Relaxed structures: V3Mn3Sn2

Biaxial strain was applied to V3Mn3Sn2 in the (0001) plane. Positive strain is tensile. The atoms and the rest of the lattice relaxed, so that the only stress is the imposed one.

V3Mn3Sn2 (P-6m2), -0.8% biaxial strain in the (0001) plane, spin-polarized, relaxed in PBEsol (VASP):
{"group": "P-6m2", "cell": {"a": 5.452, "c": 4.338}, "sites": [["Mn", "3k", 0.3038, 0.1519, 0.5], ["Sn", "1d", "1/3", "2/3", 0.5], ["Sn", "1e", "2/3", "1/3", 0], ["V", "3j", 0.1488, 0.2977, 0]]}

V3Mn3Sn2 (P-6m2), +0.8% biaxial strain in the (0001) plane, spin-polarized, relaxed in PBEsol (VASP):
{"group": "P-6m2", "cell": {"a": 5.54, "c": 4.265}, "sites": [["Mn", "3k", 0.2959, 0.148, 0.5], ["Sn", "1d", "1/3", "2/3", 0.5], ["Sn", "1e", "2/3", "1/3", 0], ["V", "3j", 0.1472, 0.2943, 0]]}

V3Mn3Sn2 (P-6m2), +1.6% biaxial strain in the (0001) plane, spin-polarized, relaxed in PBEsol (VASP):
{"group": "P-6m2", "cell": {"a": 5.584, "c": 4.228}, "sites": [["Mn", "3k", 0.2924, 0.1462, 0.5], ["Sn", "1d", "1/3", "2/3", 0.5], ["Sn", "1e", "2/3", "1/3", 0], ["V", "3j", 0.1463, 0.2925, 0]]}

V3Mn3Sn2 (P-6m2), +1.6% biaxial strain in the (0001) plane, other dimensions held, spin-polarized, relaxed in PBEsol (VASP):
{"group": "P-6m2", "cell": {"a": 5.584, "c": 4.307}, "sites": [["Mn", "3k", 0.2941, 0.147, 0.5], ["Sn", "1d", "1/3", "2/3", 0.5], ["Sn", "1e", "2/3", "1/3", 0], ["V", "3j", 0.1464, 0.2928, 0]]}
